Crystal record: ErCr2Ga3 (Cmcm)

The starting structure is that of CaNi2Ga3 (Cmcm), with Ca replaced by Er, and Ni replaced by Cr.

VASP relaxed the atoms and the lattice in PBE, with PBE PAW potentials (Cr_pv, Ga_d, Er_3), a 520 eV cutoff, Gaussian smearing of 0.1 eV and 4×4×5 k-points along the computed cell's own vectors. The spins are collinear and spin–orbit coupling is left out, so no moment has an orbital part. An atom's moment is the part within a sphere round it, so the atoms' moments needn't add up to the cell's.

Computing times, on virtual CPUs of a shared server
Method | k-points | Work | Runs | Total CPU time
PBE (VASP) | 4×4×5 | 1 cell of 12 atoms, relaxed | 8 | 5.4 h
A total includes any relaxation, mostly from another method's geometry, and further runs for band edges, spin states, other properties or references, whose cells and meshes can differ.

The 4f electrons of Er are frozen in the core, as in Er³⁺, so no computed moment includes theirs. By Hund's rules the free ion has 9 μB, from spin and orbit together, and a crystal's field can lower that. The PBE formation energy is against the pure elements, each relaxed by the same method, and has no fitted corrections. In a test on known compounds, such values lay typically 0.05 eV per atom from measured enthalpies, and over 0.18 in one case of ten. It doesn't show whether the crystal is stable against other compounds.

Property | Method and value
Net spin moment of the 12-atom cell, without the 4f electrons of Er | PBE gives 0.00 μB
Formation energy | PBE gives −0.097 eV/atom
Volume | PBE gives 17.07 Å³ per atom

In PBE the state given has no atom with a moment of 0.1 μB or more, and no gap or one of under 0.1 eV. Its spins started with sizes of 3 μB on Cr. The crystal was first relaxed from a start with parallel spins, and two other patterns of signs were then tried at that geometry. Both ended with much the same moments as the first. An order that wasn't tried may lie lower. The relaxation kept the symmetry of the atoms and their starting spins. Any distortions of under 0.02 Å were then averaged out.

The crystal is orthorhombic (Cmcm). Its 12-atom cell in extended XYZ format, in Å:
12
Lattice="4.7629 -4.2212 0 4.7629 4.2212 0 0 0 5.0951" pbc="T T T"
Cr 7.348 0 2.548
Cr 7.348 0 0
Cr 2.177 0 0
Cr 2.177 0 2.548
Ga 6.613 2.003 1.274
Ga 2.913 2.003 1.274
Ga 2.913 -2.003 3.821
Ga 4.763 3.956 1.274
Ga 4.763 -3.956 3.821
Ga 6.613 -2.003 3.821
Er 4.763 1.402 3.821
Er 4.763 -1.402 1.274

Spin moments in μB, without the 4f electrons of Er, in the same order of atoms:
PBE: 0.00 0.00 0.00 0.00 0.00 0.00 0.00 0.00 0.00 0.00 0.00 0.00